Relaxed structures: WNb2Mo3Co7

Biaxial strain was applied to WNb2Mo3Co7 in the (11-20) plane. Positive strain is tensile. The atoms and the rest of the lattice relaxed, so that the only stress is the imposed one.

WNb2Mo3Co7 (R3m), -0.75% biaxial strain in the (11-20) plane, spin-polarized, relaxed in PBEsol:
{"group": "Cm", "cell": {"a": 8.129, "b": 4.756, "c": 8.815, "beta": 107.9}, "sites": [["Co", "2a", 0.0915, 0, 0.7728], ["Co", "2a", 0.4086, 0.5, 0.2271], ["Co", "2a", 0.4999, 0.5, 0.9997], ["Co", "4b", 0.159, 0.251, 0.2253], ["Co", "4b", 0.3409, 0.2487, 0.7746], ["Mo", "2a", 0.0493, 0.5, 0.6486], ["Mo", "2a", 0.3471, 0, 0.0417], ["Mo", "2a", 0.4506, 0, 0.3509], ["Nb", "2a", 0.1657, 0, 0.4966], ["Nb", "2a", 0.3341, 0.5, 0.5029], ["W", "2a", 0.1534, 0.5, 0.9598]]}

WNb2Mo3Co7 (R3m), -0.75% biaxial strain in the (11-20) plane, spin-polarized, relaxed in r2SCAN (doubtful):
{"group": "Cm", "cell": {"a": 8.257, "b": 4.837, "c": 8.952, "beta": 107.91}, "sites": [["Co", "2a", 0.0937, 0, 0.7762], ["Co", "2a", 0.4063, 0.5, 0.224], ["Co", "2a", 0.4998, 0.5, 0.9998], ["Co", "4b", 0.1583, 0.2524, 0.223], ["Co", "4b", 0.3418, 0.2476, 0.777], ["Mo", "2a", 0.0472, 0.5, 0.6419], ["Mo", "2a", 0.3474, 0, 0.0426], ["Mo", "2a", 0.4522, 0, 0.3566], ["Nb", "2a", 0.1667, 0, 0.4998], ["Nb", "2a", 0.3335, 0.5, 0.5009], ["W", "2a", 0.1529, 0.5, 0.9582]]}

WNb2Mo3Co7 (R3m), +0.75% biaxial strain in the (11-20) plane, spin-polarized, relaxed in PBEsol:
{"group": "Cm", "cell": {"a": 8.252, "b": 4.704, "c": 8.948, "beta": 107.9}, "sites": [["Co", "2a", 0.0001, 0, 0.0003], ["Co", "2a", 0.0927, 0, 0.7755], ["Co", "2a", 0.4071, 0.5, 0.2246], ["Co", "4b", 0.159, 0.2512, 0.2263], ["Co", "4b", 0.3412, 0.2491, 0.7738], ["Mo", "2a", 0.0501, 0.5, 0.6495], ["Mo", "2a", 0.1526, 0.5, 0.9579], ["Mo", "2a", 0.45, 0, 0.3507], ["Nb", "2a", 0.1654, 0, 0.4968], ["Nb", "2a", 0.3347, 0.5, 0.5037], ["W", "2a", 0.347, 0, 0.0405]]}

WNb2Mo3Co7 (R3m), +0.75% biaxial strain in the (11-20) plane, spin-polarized, relaxed in r2SCAN (doubtful):
{"group": "Cm", "cell": {"a": 8.382, "b": 4.772, "c": 9.087, "beta": 107.91}, "sites": [["Co", "2a", 0.0001, 0, 0.0004], ["Co", "2a", 0.0942, 0, 0.7776], ["Co", "2a", 0.4059, 0.5, 0.2223], ["Co", "4b", 0.1587, 0.2524, 0.2234], ["Co", "4b", 0.3413, 0.2474, 0.7765], ["Mo", "2a", 0.0479, 0.5, 0.6429], ["Mo", "2a", 0.152, 0.5, 0.957], ["Mo", "2a", 0.4526, 0, 0.3585], ["Nb", "2a", 0.166, 0, 0.4983], ["Nb", "2a", 0.3337, 0.5, 0.5008], ["W", "2a", 0.3477, 0, 0.0423]]}

WNb2Mo3Co7 (R3m), +1.5% biaxial strain in the (11-20) plane, spin-polarized, relaxed in PBEsol:
{"group": "Cm", "cell": {"a": 8.314, "b": 4.679, "c": 9.015, "beta": 107.9}, "sites": [["Co", "2a", 0.0001, 0, 0.0003], ["Co", "2a", 0.0933, 0, 0.7767], ["Co", "2a", 0.4065, 0.5, 0.2234], ["Co", "4b", 0.1589, 0.2511, 0.2268], ["Co", "4b", 0.3413, 0.2491, 0.7734], ["Mo", "2a", 0.0505, 0.5, 0.6498], ["Mo", "2a", 0.1525, 0.5, 0.9578], ["Mo", "2a", 0.4496, 0, 0.3504], ["Nb", "2a", 0.1652, 0, 0.4966], ["Nb", "2a", 0.3349, 0.5, 0.504], ["W", "2a", 0.347, 0, 0.0406]]}

WNb2Mo3Co7 (R3m), +1.5% biaxial strain in the (11-20) plane, spin-polarized, relaxed in r2SCAN (doubtful):
{"group": "Cm", "cell": {"a": 8.444, "b": 4.741, "c": 9.155, "beta": 107.91}, "sites": [["Co", "2a", 0.0943, 0, 0.7784], ["Co", "2a", 0.4058, 0.5, 0.2215], ["Co", "2a", 0.5, 0.5, 0.0004], ["Co", "4b", 0.1589, 0.2526, 0.2236], ["Co", "4b", 0.3411, 0.2473, 0.7763], ["Mo", "2a", 0.048, 0.5, 0.6427], ["Mo", "2a", 0.1515, 0.5, 0.9564], ["Mo", "2a", 0.4525, 0, 0.3587], ["Nb", "2a", 0.1659, 0, 0.4982], ["Nb", "2a", 0.3338, 0.5, 0.5007], ["W", "2a", 0.3482, 0, 0.0431]]}

WNb2Mo3Co7 (R3m), +1.5% biaxial strain in the (11-20) plane, other dimensions held, spin-polarized, relaxed in PBEsol:
{"group": "Cm", "cell": {"a": 8.314, "b": 4.729, "c": 9.015, "beta": 107.9}, "sites": [["Co", "2a", 0.0001, 0, 0.0003], ["Co", "2a", 0.0928, 0, 0.7756], ["Co", "2a", 0.4071, 0.5, 0.2246], ["Co", "4b", 0.159, 0.2512, 0.2265], ["Co", "4b", 0.3411, 0.2491, 0.7736], ["Mo", "2a", 0.0503, 0.5, 0.65], ["Mo", "2a", 0.1527, 0.5, 0.9581], ["Mo", "2a", 0.4498, 0, 0.3502], ["Nb", "2a", 0.1655, 0, 0.497], ["Nb", "2a", 0.3347, 0.5, 0.5036], ["W", "2a", 0.3469, 0, 0.0403]]}

WNb2Mo3Co7 (R3m), +1.5% biaxial strain in the (11-20) plane, other dimensions held, spin-polarized, relaxed in r2SCAN (doubtful):
{"group": "Cm", "cell": {"a": 8.444, "b": 4.803, "c": 9.155, "beta": 107.91}, "sites": [["Co", "2a", 0.0001, 0, 0.0005], ["Co", "2a", 0.0942, 0, 0.7778], ["Co", "2a", 0.4059, 0.5, 0.2222], ["Co", "4b", 0.1587, 0.2526, 0.2233], ["Co", "4b", 0.3413, 0.2472, 0.7767], ["Mo", "2a", 0.0478, 0.5, 0.6426], ["Mo", "2a", 0.1518, 0.5, 0.9565], ["Mo", "2a", 0.4527, 0, 0.3587], ["Nb", "2a", 0.1658, 0, 0.498], ["Nb", "2a", 0.3338, 0.5, 0.501], ["W", "2a", 0.3479, 0, 0.043]]}
